Crystal record: HfZr3Co4Zn4 (Cm)

This crystal was modelled from ZrCoZn (Cmcm) by replacing 25% of the Zr by Hf in an ordered pattern.

VASP relaxed the cell in r2SCAN, with PBE PAW potentials (Co, Zn, Zr_sv, Hf_pv), a 450 eV cutoff, Gaussian smearing of 0.1 eV. A copy was also relaxed with PBEsol (VASP) and the machine-learned potential PET-OMat-S.

Computing times, on virtual CPUs of a shared AMD EPYC server
Method | k-points | One run
r2SCAN (VASP) | 7×5×5 | 4.4 min on 16 CPUs
PBEsol (VASP) | 7×5×5 | 2.3 min on 8 CPUs
PET-OMat-S | n/a | under 1 s on 1 CPU
One run is the wall time to compute the 12-atom cell from scratch, at fixed geometry with those k-points, plus any analysis of its bands, orbitals and charges, which differs between methods.

The properties listed below are for a state with no moment on Co. The density of states is a broadened average over interpolated bands, and can be 20% or more from the value at the Fermi level itself.

Monoclinic, Cm (No. 8), with a = 7.992 Å, b = 10.158 Å, c = 4.881 Å, β = 114.1°
Co 2a (0.577, 0, 0.808), 2a (0.076, 0, 0.804), 4b (0.174, 0.2514, 0.195)
Zn 4b (0.375, 0.3753, 0.999), 4b (0.375, 0.1249, 0.001)
Hf 2a (0.728, 0, 0.415)
Zr 2a (0.229, 0, 0.414), 4b (0.021, 0.2498, 0.585)

Formation energy (eV/atom): r2SCAN gives −0.319, PBEsol gives −0.396, PET-OMat-S gives −0.372
Volume per atom (Å³): r2SCAN gives 15.07, PBEsol gives 14.78, PET-OMat-S gives 15.36
Bulk modulus (GPa): PET-OMat-S gives 135
Density of states within 0.4 eV of E_F (states/eV per atom): r2SCAN gives 0.56, PBEsol gives 0.62

It has no band gap in r2SCAN.

At 0 K, PET-OMat-S finds no imaginary vibration in a supercell of 24 atoms.